Relaxed structures: Sn6S3SeTe2

One point defect at a time was put into Sn6S3SeTe2: Se-on-S antisite (site 2 of 2); S interstitial. The perfect cell has 24 atoms. Its lattice was held, and the atoms relaxed.

Sn6S3SeTe2 (P-1), relaxed in LDA (Quantum ESPRESSO):
{"group": "P-1", "cell": {"a": 4.18, "b": 7.158, "c": 11.047, "alpha": 108.36, "beta": 100.9, "gamma": 90.0}, "sites": [["S", "1d", 0.5, 0, 0], ["S", "2i", 0.1597, 0.3235, 0.3186], ["Se", "1c", 0, 0.5, 0], ["Sn", "2i", 0.0783, 0.9263, 0.1569], ["Sn", "2i", 0.2568, 0.725, 0.5119], ["Sn", "2i", 0.42, 0.6011, 0.8391], ["Te", "2i", 0.3316, 0.1665, 0.6629]]}

Sn6S3SeTe2 (P-1), relaxed in PBEsol (SIESTA):
{"group": "P-1", "cell": {"a": 4.248, "b": 7.287, "c": 11.228, "alpha": 108.48, "beta": 100.91, "gamma": 90.0}, "sites": [["S", "1d", 0.5, 0, 0], ["S", "2i", 0.1597, 0.325, 0.3199], ["Se", "1c", 0, 0.5, 0], ["Sn", "2i", 0.0789, 0.9268, 0.1574], ["Sn", "2i", 0.255, 0.725, 0.5112], ["Sn", "2i", 0.4189, 0.6005, 0.8383], ["Te", "2i", 0.3314, 0.1666, 0.663]]}

A neutral Se-on-S antisite (site 2 of 2) in Sn6S3SeTe2 (P-1), 24-atom cell, relaxed in LDA (Quantum ESPRESSO):
24
Lattice="-2.4192 -4.1796 6.7371 -2.4192 4.1796 6.7371 -8.4945 2.0898 -6.7468" pbc="T T T"
Sn -7.317 2.051 -5.162
Sn -8.533 -0.001 -1.645
Sn -8.585 4.176 -1.614
Sn -4.798 2.103 -1.431
S -3.493 -0.007 0.033
S -7.421 2.097 -0.043
Sn -6.116 -0.014 1.421
Sn -9.731 2.128 1.577
Te -4.878 -2.087 3.336
Te -4.932 2.087 3.322
Te -8.455 -0.003 3.392
Se -1.21 0 3.369
Te -8.401 4.183 3.405
Sn -3.596 0.039 5.152
Sn -3.602 4.142 5.151
Sn -7.24 2.084 5.316
Se -2.419 -2.09 6.737
S -9.847 2.086 6.693
S -2.419 2.09 6.737
S -5.905 0.004 6.772
Sn -8.512 0.006 8.148
Sn -4.748 2.094 8.342
Sn -4.8 -2.089 8.373
Se -3.629 0 10.106

A neutral Se-on-S antisite (site 2 of 2) in Sn6S3SeTe2 (P-1), 24-atom cell, relaxed in PBEsol (SIESTA):
24
Lattice="-2.4567 -4.2483 6.8604 -2.4567 4.2483 6.8604 -8.6235 2.1241 -6.8692" pbc="T T T"
Sn -7.422 2.081 -5.253
Sn -8.653 0 -1.676
Sn -8.71 4.244 -1.643
Sn -4.873 2.138 -1.458
S -3.56 -0.006 0.036
S -7.52 2.131 -0.045
Sn -6.208 -0.014 1.449
Sn -9.871 2.166 1.609
Te -4.952 -2.12 3.397
Se -1.228 0 3.43
Te -5.011 2.12 3.381
Te -8.585 -0.004 3.455
Te -8.526 4.252 3.47
Sn -3.658 0.043 5.244
Sn -3.666 4.206 5.242
Sn -7.355 2.116 5.412
S -9.986 2.119 6.814
Se -2.457 -2.124 6.86
S -6.008 0.005 6.898
S -2.457 2.124 6.86
Sn -8.639 0.008 8.3
Sn -4.884 -2.125 8.527
Sn -4.827 2.128 8.495
Se -3.685 0 10.291

A neutral S interstitial in Sn6S3SeTe2 (P-1), 24-atom cell, relaxed in LDA (Quantum ESPRESSO):
25
Lattice="-2.4192 -4.1796 6.7371 -2.4192 4.1796 6.7371 -8.4945 2.0898 -6.7468" pbc="T T T"
Sn -7.512 1.871 -5.534
Sn -8.666 0.077 -1.667
Sn -4.777 2.101 -1.453
Sn -8.858 4.094 -1.537
S -7.532 2.134 -0.11
S -3.173 0.079 0.081
Sn -6.029 0.08 1.084
Sn -9.861 1.981 1.571
S -9.897 -0.5 3.022
Te -4.945 -2.189 3.289
Te -4.953 2.136 3.334
Te -8.567 4.297 3.351
Se -1.49 0 3.473
Te -7.65 0.279 3.492
Sn -3.76 -0.074 5.123
Sn -7.168 2.454 5.452
S -2.552 -2.005 6.634
S -2.653 1.673 6.737
S -6.07 0.051 6.836
S -9.973 2.208 6.827
Sn -8.621 0.02 8.119
Sn -4.74 -2.005 8.346
Sn -4.807 2.018 8.353
Se -3.641 0.085 10.099
Sn -5.973 0.032 11.858

A neutral S interstitial in Sn6S3SeTe2 (P-1), 24-atom cell, relaxed in PBEsol (SIESTA):
25
Lattice="-2.4567 -4.2483 6.8604 -2.4567 4.2483 6.8604 -8.6235 2.1241 -6.8692" pbc="T T T"
Sn -7.626 1.897 -5.608
Sn -8.783 0.069 -1.687
Sn -8.961 4.155 -1.555
Sn -4.862 2.125 -1.465
S -7.612 2.142 -0.102
S -3.255 0.089 0.081
Sn -6.096 0.043 1.159
Sn -10.01 2.03 1.577
S -10.056 -0.435 3.034
Te -5.024 -2.234 3.343
Te -5.026 2.18 3.391
Te -8.697 4.373 3.418
Se -1.508 -0.002 3.534
Te -7.77 0.263 3.578
Sn -3.827 -0.076 5.205
Sn -7.294 2.472 5.543
S -2.591 -2.032 6.749
S -2.701 1.741 6.827
S -10.122 2.235 6.931
S -6.168 0.057 6.957
Sn -8.751 0.007 8.271
Sn -4.816 -2.035 8.502
Sn -4.892 2.065 8.511
Se -3.705 0.088 10.287
Sn -6.072 0.022 12.079
